PbSn3TeSe3 (Amm2)

PbSn3TeSe3 was built from PbSn3Te4 (Cmmm) by replacing 75% of the Te by Se in an ordered pattern.

Method
PBEsol: plane-wave DFT (VASP), gave the structure
PET-OMAD-S: machine-learned potential, relaxed for itself

Computing times, on virtual CPUs of a shared Intel Xeon server
Method | k-points | One run
PBEsol (VASP) | 4×4×6 | not given
HSE06 (PySCF) | 2×2×3 | 10 min on 1 CPU
PET-OMAD-S | n/a | under 1 s on 1 CPU
One run is the wall time to compute the 8-atom cell from scratch, at fixed geometry with those k-points, plus any analysis of its bands, orbitals and charges, which differs between methods.

Structure
The crystal is orthorhombic (Amm2). Its primitive cell in fractional coordinates:
a, b, c = 7.454, 7.454, 4.291 Å; α, β, γ = 90°, 90°, 109.1°
Sn 0.4891 0.4891 0
Sn 0.0173 0.5063 0.5
Sn 0.5063 0.0173 0.5
Se 0.2525 0.2525 0.5
Se 0.7377 0.2434 0
Se 0.2434 0.7377 0
Te 0.7415 0.7415 0.5
Pb 0.0122 0.0122 0

Properties
Property | PBEsol | PET-OMAD-S
Formation energy (eV/atom) | −0.416 | −0.415
Volume per atom (Å³) | 28.16 | 28.28
Bulk modulus (GPa) | 44 | 42
Shear modulus (GPa) | 25 | 20
Debye temperature from elasticity (K) | 210 | 185

It has no band gap in PBEsol.

Stability
The polar vibrations of monochalcogenides of Ge, Sn or Pb are sensitive to the pseudopotential, the basis and, with a narrow gap or none, the k-mesh. Under one functional, two programs can differ on them by tens of cm⁻¹, and even on whether the cell is stable, so a difference between methods needn't come from the functional. At 0 K, PBEsol finds no imaginary vibration at the zone centre. Its PBEsol energy of mixing from PbSn3Te4 and PbSn3Se4 in the Cmmm structure is +14 meV/atom.